CaAgF4 (I41/a)

The starting structure is a calculated one from the Alexandria database (agm003741335).

Method
The geometry is from r2SCAN (VASP, 520 eV cutoff) under symmetry constraints. Values from PBEsol (Quantum ESPRESSO) and the machine-learned potential SevenNet-0+D3(BJ) follow a separate relaxation.

Computing times, on virtual CPUs of a shared Intel Xeon server
Method | k-points | One run
r2SCAN (VASP) | 6×6×6 | not given
r2SCAN (GPAW) | 6×6×6 | 21 min on 8 CPUs
PBEsol (Quantum ESPRESSO) | 6×6×6 | not given
OFR2 (VASP) | 6×6×6 | not given
SevenNet-0+D3(BJ) | n/a | under 1 s on 1 CPU
One run is the wall time to compute the 12-atom cell from scratch, at fixed geometry with those k-points, plus any analysis of its bands, orbitals and charges, which differs between methods.

Structure
The crystal is tetragonal, I41/a (No. 88, origin choice 1), with a = 5.736 Å, c = 9.991 Å. Its sites are F 16f (0.321, 0.347, 0.199); Ca 4b (0, 0, 1/2); Ag 4a (0, 0, 0). Ca has 8 F at 2.30 to 2.40 Å; Ag has 4 F at 2.10 Å.

Properties
Property | r2SCAN | PBEsol | SevenNet-0+D3(BJ)
Formation energy (eV/atom) | −2.686 | −2.435 | −2.472
Volume per atom (Å³) | 13.70 | 13.67 | 14.16
Bulk modulus (GPa) | n/a | 66 | 55
Shear modulus (GPa) | n/a | 22 | 16
Debye temperature from elasticity (K) | n/a | 311 | 265
Highest TO phonon at Γ (cm⁻¹) | n/a | 436 | 446

It has no band gap in r2SCAN.

Experiment
A sample of this composition has been made, with a cell that fits I4/mcm (Odenthal et al., 1971).

Stability
At 0 K, PBEsol finds no imaginary vibration at the zone centre.